Computed properties of BiInSb2S6 (Imm2)

BiInSb2S6 was modelled from BiInSb2Te6 (Imm2; itself made from Sb2Te3 by substitution) by replacing Te by S.

Our DFT code relaxed the cell in r2SCAN, with our DFT code's soft PAW datasets, plane waves to 500 eV, Gaussian smearing of 0.1 eV. A copy was also relaxed with the hybrid HSE06 (our DFT code), PBEsol (our DFT code) and the machine-learned potential PET-OMAD-S.

Computing times, on virtual CPUs of a shared AMD EPYC server
Method | k-points | One run
r2SCAN (our DFT code) | 8×8×8 | 3.8 min on 1 CPU
PBEsol (our DFT code) | 8×8×8 | 2.3 min on 1 CPU
MS-B86bl (VASP) | 8×8×8 | not given
HSE06 (our DFT code) | 8×8×8 | 90 s on 16 CPUs
PET-OMAD-S | n/a | under 1 s on 1 CPU
One run is the wall time to compute the 10-atom cell from scratch, at fixed geometry with those k-points, plus any analysis of its bands, orbitals and charges, which differs between methods.

A machine-learned potential finds that this structure, once disturbed, distorts and gains at least 193 meV per atom. The formation energy's elemental references include the S8 molecule. HSE06 tends to make a metal's bands too wide and its moments too large, so a GGA is often nearer to measurement. The density of states is a broadened average over interpolated bands, and can be 20% or more from the value at the Fermi level itself.

data_BiInSb2S6
_symmetry_space_group_name_H-M 'Imm2'
_symmetry_Int_Tables_number 44
_cell_length_a 3.938
_cell_length_b 5.556
_cell_length_c 21.77
_cell_angle_alpha 90
_cell_angle_beta 90
_cell_angle_gamma 90
loop_
_atom_site_label
_atom_site_fract_x
_atom_site_fract_y
_atom_site_fract_z
In1 0 0.5 0.0907
Sb1 0.5 0 0.4098
Sb2 0.5 0 0.184
S1 0 0 0.8799
S2 0 0 0.105
S3 0 0 0.331
S4 0 0 0.6778
S5 0 0 0.5131
S6 0.5 0 0.0116
Bi1 0 0.5 0.2971

Property | r2SCAN | HSE06 | PBEsol | PET-OMAD-S
Formation energy (eV/atom) | −0.075 | 0.047 | −0.102 | −0.116
Volume per atom (Å³) | 23.82 | 23.57 | 22.53 | 22.59
Density of states at E_F (states/eV per atom) | 0.35 | 0.28 | 0.40 | n/a
Highest phonon at Γ (cm⁻¹) | 274 | n/a | 256 | 283

It has no band gap in r2SCAN. It has none in HSE06 either.

At 0 K, r2SCAN finds it unstable, with imaginary vibration at the zone centre (down to 67i cm⁻¹).